Relaxed structures: HfTiC2O8

In HfTiC2O8 at 1.5 GPa, every Ti atom was replaced by Mo or Sn. Each began in the structure of HfTiC2O8, and the atoms and the lattice relaxed at 1.5 GPa within its symmetry.

HfTiC2O8 (I-4m2), at 1.5 GPa, relaxed in PBEsol (ABINIT):
{"group": "I-4m2", "cell": {"a": 6.255, "c": 5.31}, "sites": [["C", "2b", 0, 0, 0.5], ["C", "2d", 0, 0.5, 0.75], ["Hf", "2c", 0, 0.5, 0.25], ["O", "8i", 0, 0.1687, 0.3307], ["O", "8i", 0, 0.325, 0.9135], ["Ti", "2a", 0, 0, 0]]}
